Zn4SSePo2 (I-42m)

Zn4SSePo2 was modelled from Cd4SSeTe2 (I-42m) by replacing Cd by Zn, then replacing Te by Po.

Method
PBEsol: plane-wave DFT (VASP), gave the structure
HSE06: hybrid DFT (VASP), at the PBEsol geometry
PET-MAD-S 1.6: machine-learned potential, relaxed for itself

Computing times, on virtual CPUs of a shared Intel Xeon server
Method | k-points | One run
PBEsol (VASP) | 6×6×6 | 3.9 min on 1 CPU
r2SCAN (VASP) | 6×6×6 | 2.1 min on 12 CPUs
TASK (VASP) | 6×6×6 | 2.5 min on 6 CPUs
M05-2X (VASP) | 3×3×3 | 5 min on 16 CPUs
HSE06 (VASP) | 3×3×3 | 4 min on 16 CPUs
PET-MAD-S 1.6 | n/a | under 1 s on 1 CPU
One run is the wall time to compute the 8-atom cell from scratch, at fixed geometry with those k-points, plus any analysis of its bands, orbitals and charges, which differs between methods. Semilocal runs correct the energies, forces and stresses of HSE06 (VASP) for a coarse k-mesh, and a single run's time leaves them out.

The formation energy's elemental references include the S8 molecule. Spin-orbit coupling splits the 6p bands of Po by 2 eV or more, so the gaps, masses and densities of states of a method without it are rough. The HSE06 k-mesh is coarse, which can put its gap about 0.1 eV off.

Structure
data_Zn4SSePo2
_symmetry_space_group_name_H-M 'I-42m'
_symmetry_Int_Tables_number 121
_cell_length_a 5.89
_cell_length_b 5.89
_cell_length_c 11.768
_cell_angle_alpha 90
_cell_angle_beta 90
_cell_angle_gamma 90
loop_
_atom_site_label
_atom_site_fract_x
_atom_site_fract_y
_atom_site_fract_z
S1 0 0 0.5
Se1 0 0 0
Zn1 0.2593 0.2593 0.1081
Po1 0 0.5 0.25

Stability
At 0 K, PBEsol finds no imaginary vibration at the zone centre.

Properties
Property | Method and value
Band gap (eV) | PBEsol gives 0.06, HSE06 gives 1.02
Formation energy (eV/atom) | PBEsol gives −0.381, PET-MAD-S 1.6 gives −0.562
Volume per atom (Å³) | PBEsol gives 25.52, PET-MAD-S 1.6 gives 26.02
Bulk modulus (GPa) | PBEsol gives 54, PET-MAD-S 1.6 gives 52
Harmonic-mean electron mass (m_e) | HSE06 gives 0.085
Harmonic-mean hole mass (m_e) | HSE06 gives 0.18

The PBEsol gap is so narrow that the bands may be crossed or inverted. M05-2X typically makes a semiconductor's gap 2.1 eV too wide. The hybrid M05-2X in the program VASP disagrees on the band gap, giving 3.36 eV. TASK in the program VASP disagrees on the band gap, giving 1.40 eV.